Relaxed structures: Ba2SbTe5

In Ba2SbTe5, one Sb atom in 4 was replaced by As or Sn. All runs used one cell of 32 atoms, in which the atoms and the lattice relaxed.

Ba2SbTe5 (I4mm), relaxed in r2SCAN (VASP):
{"group": "I4mm", "cell": {"a": 8.353, "c": 8.819}, "sites": [["Ba", "4b", 0, 0.5, 0.4996], ["Sb", "2a", 0, 0, 0.1782], ["Te", "2a", 0, 0, 0.8303], ["Te", "8c", 0.2456, 0.2456, 0.2514]]}

Ba2SbTe5 (I4mm), relaxed in PBEsol (VASP):
{"group": "I4mm", "cell": {"a": 8.254, "c": 8.631}, "sites": [["Ba", "4b", 0, 0.5, 0.0002], ["Sb", "2a", 0, 0, 0.1791], ["Te", "2a", 0, 0, 0.8267], ["Te", "8c", 0.2466, 0.2466, 0.2518]]}

Ba2SbTe5 (I4mm), relaxed in vdW-DF2 (VASP):
{"group": "I4mm", "cell": {"a": 8.68, "c": 8.998}, "sites": [["Ba", "4b", 0, 0.5, 0.5], ["Sb", "2a", 0, 0, 0.1825], ["Te", "2a", 0, 0, 0.8247], ["Te", "8c", 0.2457, 0.2457, 0.2516]]}

As substituting for Sb in Ba2SbTe5 (I4mm), 1 in 4, relaxed in r2SCAN (VASP):
{"group": "I4mm", "cell": {"a": 11.741, "c": 17.647}, "sites": [["As", "2a", 0, 0, 0.4092], ["Ba", "8c", 0.2489, 0.2489, 0.5], ["Ba", "8c", 0.2495, 0.2495, 0.2505], ["Sb", "2a", 0, 0, 0.9115], ["Sb", "4b", 0, 0.5, 0.1634], ["Te", "2a", 0, 0, 0.0843], ["Te", "2a", 0, 0, 0.5714], ["Te", "4b", 0, 0.5, 0.338], ["Te", "8d", 0, 0.2402, 0.3744], ["Te", "8d", 0, 0.2457, 0.875], ["Te", "8d", 0, 0.2542, 0.6237], ["Te", "8d", 0, 0.2545, 0.1248]]}

As substituting for Sb in Ba2SbTe5 (I4mm), 1 in 4, relaxed in PBEsol (VASP):
{"group": "I4mm", "cell": {"a": 11.6, "c": 17.272}, "sites": [["As", "2a", 0, 0, 0.4079], ["Ba", "8c", 0.2491, 0.2491, 0.4998], ["Ba", "8c", 0.2496, 0.2496, 0.2501], ["Sb", "2a", 0, 0, 0.911], ["Sb", "4b", 0, 0.5, 0.1635], ["Te", "2a", 0, 0, 0.0863], ["Te", "2a", 0, 0, 0.5735], ["Te", "4b", 0, 0.5, 0.3404], ["Te", "8d", 0, 0.2404, 0.3741], ["Te", "8d", 0, 0.2465, 0.8747], ["Te", "8d", 0, 0.2528, 0.6235], ["Te", "8d", 0, 0.2536, 0.1245]]}

As substituting for Sb in Ba2SbTe5 (I4mm), 1 in 4, relaxed in vdW-DF2 (VASP):
{"group": "I4mm", "cell": {"a": 12.208, "c": 18.003}, "sites": [["As", "2a", 0, 0, 0.4088], ["Ba", "8c", 0.2489, 0.2489, 0.4997], ["Ba", "8c", 0.249, 0.249, 0.2502], ["Sb", "2a", 0, 0, 0.9091], ["Sb", "4b", 0, 0.5, 0.1608], ["Te", "2a", 0, 0, 0.087], ["Te", "2a", 0, 0, 0.5771], ["Te", "4b", 0, 0.5, 0.3405], ["Te", "8d", 0, 0.2404, 0.3744], ["Te", "8d", 0, 0.2458, 0.8746], ["Te", "8d", 0, 0.2537, 0.6238], ["Te", "8d", 0, 0.2544, 0.1243]]}

Sn substituting for Sb in Ba2SbTe5 (I4mm), 1 in 4, relaxed in r2SCAN (VASP):
{"group": "I4mm", "cell": {"a": 11.802, "c": 17.638}, "sites": [["Ba", "8c", 0.2478, 0.2478, 0.4999], ["Ba", "8c", 0.2489, 0.2489, 0.2505], ["Sb", "2a", 0, 0, 0.9108], ["Sb", "4b", 0, 0.5, 0.161], ["Sn", "2a", 0, 0, 0.4115], ["Te", "2a", 0, 0, 0.0857], ["Te", "2a", 0, 0, 0.5852], ["Te", "4b", 0, 0.5, 0.3342], ["Te", "8d", 0, 0.2441, 0.3737], ["Te", "8d", 0, 0.246, 0.8744], ["Te", "8d", 0, 0.2539, 0.1233], ["Te", "8d", 0, 0.2543, 0.6255]]}

Sn substituting for Sb in Ba2SbTe5 (I4mm), 1 in 4, relaxed in PBEsol (VASP):
{"group": "I4mm", "cell": {"a": 11.663, "c": 17.258}, "sites": [["Ba", "8c", 0.2477, 0.2477, 0.4996], ["Ba", "8c", 0.2489, 0.2489, 0.2501], ["Sb", "2a", 0, 0, 0.9104], ["Sb", "4b", 0, 0.5, 0.1607], ["Sn", "2a", 0, 0, 0.4117], ["Te", "2a", 0, 0, 0.0877], ["Te", "2a", 0, 0, 0.5874], ["Te", "4b", 0, 0.5, 0.3369], ["Te", "8d", 0, 0.2454, 0.3729], ["Te", "8d", 0, 0.2468, 0.8743], ["Te", "8d", 0, 0.2531, 0.123], ["Te", "8d", 0, 0.2535, 0.6253]]}

Sn substituting for Sb in Ba2SbTe5 (I4mm), 1 in 4, relaxed in vdW-DF2 (VASP):
{"group": "I4mm", "cell": {"a": 12.27, "c": 17.982}, "sites": [["Ba", "8c", 0.2483, 0.2483, 0.4997], ["Ba", "8c", 0.2494, 0.2494, 0.2499], ["Sb", "2a", 0, 0, 0.9085], ["Sb", "4b", 0, 0.5, 0.1594], ["Sn", "2a", 0, 0, 0.4089], ["Te", "2a", 0, 0, 0.0883], ["Te", "2a", 0, 0, 0.5879], ["Te", "4b", 0, 0.5, 0.3407], ["Te", "8d", 0, 0.2456, 0.8744], ["Te", "8d", 0, 0.2469, 0.3724], ["Te", "8d", 0, 0.2541, 0.1234], ["Te", "8d", 0, 0.2546, 0.625]]}
